Relaxed structures: MgZn5O6

In MgZn5O6, one O atom in 18 (site 2 of 6) was replaced by N, F or Cl. All runs used one cell of 36 atoms, in which the atoms and the lattice relaxed.

N substituting for O (site 2 of 6) in MgZn5O6 (P3m1), 1 in 18, spin-polarized, relaxed in PBEsol (VASP):
{"group": "P31m", "cell": {"a": 5.611, "c": 15.642}, "sites": [["Mg", "3c", 0, 0.6671, 0.5019], ["N", "1a", 0, 0, 0.8731], ["O", "1a", 0, 0, 0.2073], ["O", "1a", 0, 0, 0.5397], ["O", "2b", "1/3", "2/3", 0.2074], ["O", "2b", "1/3", "2/3", 0.5388], ["O", "2b", "1/3", "2/3", 0.8715], ["O", "3c", 0, 0.6646, 0.7054], ["O", "3c", 0, 0.6658, 0.0407], ["O", "3c", 0, 0.6669, 0.3752], ["Zn", "1a", 0, 0, 0.3338], ["Zn", "1a", 0, 0, 0.6663], ["Zn", "1a", 0, 0, 0.9964], ["Zn", "2b", "1/3", "2/3", 0.334], ["Zn", "2b", "1/3", "2/3", 0.6651], ["Zn", "2b", "1/3", "2/3", 0.9993], ["Zn", "3c", 0, 0.6666, 0.167], ["Zn", "3c", 0, 0.6749, 0.833]]}

F substituting for O (site 2 of 6) in MgZn5O6 (P3m1), 1 in 18, relaxed in PBEsol (VASP):
{"group": "P31m", "cell": {"a": 5.652, "c": 15.707}, "sites": [["F", "1a", 0, 0, 0.1271], ["Mg", "3c", 0, 0.6676, 0.5003], ["O", "1a", 0, 0, 0.4615], ["O", "1a", 0, 0, 0.7949], ["O", "2b", "1/3", "2/3", 0.1246], ["O", "2b", "1/3", "2/3", 0.4628], ["O", "2b", "1/3", "2/3", 0.7929], ["O", "3c", 0, 0.6651, 0.9595], ["O", "3c", 0, 0.6666, 0.2948], ["O", "3c", 0, 0.6676, 0.6263], ["Zn", "1a", 0, 0, 0.3361], ["Zn", "1a", 0, 0, 0.6675], ["Zn", "1a", 0, 0, 0.984], ["Zn", "2b", "1/3", "2/3", 0.3381], ["Zn", "2b", "1/3", "2/3", 0.6659], ["Zn", "2b", "1/3", "2/3", 0.9966], ["Zn", "3c", 0, 0.6378, 0.1717], ["Zn", "3c", 0, 0.664, 0.8304]]}

Cl substituting for O (site 2 of 6) in MgZn5O6 (P3m1), 1 in 18, relaxed in PBEsol (VASP):
{"group": "P31m", "cell": {"a": 5.684, "c": 15.843}, "sites": [["Cl", "1a", 0, 0, 0.8767], ["Mg", "3c", 0, 0.6694, 0.4982], ["O", "1a", 0, 0, 0.2037], ["O", "1a", 0, 0, 0.5381], ["O", "2b", "1/3", "2/3", 0.2105], ["O", "2b", "1/3", "2/3", 0.5336], ["O", "2b", "1/3", "2/3", 0.8757], ["O", "3c", 0, 0.6593, 0.0449], ["O", "3c", 0, 0.6625, 0.701], ["O", "3c", 0, 0.6697, 0.3733], ["Zn", "1a", 0, 0, 0.0334], ["Zn", "1a", 0, 0, 0.3311], ["Zn", "1a", 0, 0, 0.663], ["Zn", "2b", "1/3", "2/3", 0.0047], ["Zn", "2b", "1/3", "2/3", 0.3362], ["Zn", "2b", "1/3", "2/3", 0.6569], ["Zn", "3c", 0, 0.6068, 0.8219], ["Zn", "3c", 0, 0.6585, 0.173]]}
